Crystal record: In3Ga2P4As (I-4m2)

The starting structure is that of InP (F-43m), with 2/5 of the In replaced by Ga and 1/5 of the P replaced by As in one ordered arrangement.

How was it computed?
The geometry is from HSE06 (VASP, 450 eV cutoff) under symmetry constraints. Single-point runs followed with MVS (VASP). Values from r2SCAN (VASP) and the machine-learned potential PET-OMAD-S+D3(BJ) follow a separate relaxation.

Computing times, on virtual CPUs of a shared Intel Xeon server
Method | k-points | One run
HSE06 (VASP) | 3×3×3 | 5 min on 12 CPUs
r2SCAN (VASP) | 6×6×6 | 3.4 min on 2 CPUs
MVS (VASP) | 6×6×6 | 5 min on 1 CPU
B1WC (VASP) | 3×3×3 | 2.9 min on 8 CPUs
PET-OMAD-S+D3(BJ) | n/a | under 1 s on 1 CPU
One run is the wall time to compute the 10-atom cell from scratch, at fixed geometry with those k-points, plus any analysis of its bands, orbitals and charges, which differs between methods. Semilocal runs correct the energies, forces and stresses of HSE06 (VASP) for a coarse k-mesh, and a single run's time leaves them out.

The formation energy's elemental references include orthorhombic P. MVS is the meta-GGA “made very simple”, a forerunner of SCAN. The HSE06 k-mesh is coarse, which can put its gap about 0.1 eV off.

Where are the atoms?
The crystal is tetragonal, I-4m2 (No. 119), with a = 4.066 Å, c = 29.019 Å. Its sites are P 4f (1/2, 0, 0.1420), 4f (0, 1/2, 0.0524); Ga 4e (0, 0, 0.4028); As 2c (0, 1/2, 1/4); In 2a (0, 0, 0), 4e (0, 0, 0.1946). Ga has 4 P at 2.41 Å.

What does the calculation predict?
Property | HSE06 | r2SCAN | PET-OMAD-S+D3(BJ) | MVS
Band gap (eV) | 1.44 | 1.01 | n/a | 1.83
Formation energy (eV/atom) | −0.372 | −0.396 | −0.209 | n/a
Volume per atom (Å³) | 23.99 | 23.93 | 23.03 | n/a
Bulk modulus (GPa) | n/a | n/a | 73 | n/a
Harmonic-mean electron mass (m_e) | n/a | 0.082 | n/a | 0.157
Harmonic-mean hole mass (m_e) | n/a | 0.17 | n/a | 0.25

In HSE06 the gap is direct; the valence edge is mainly P p and As p; the conduction edge is mainly P s, Ga s and In s. mBJ in the program VASP has no result, as it failed a test of convergence.

What is known of its stability?
At 0 K, PET-OMAD-S+D3(BJ) finds no imaginary vibration in a supercell of 40 atoms.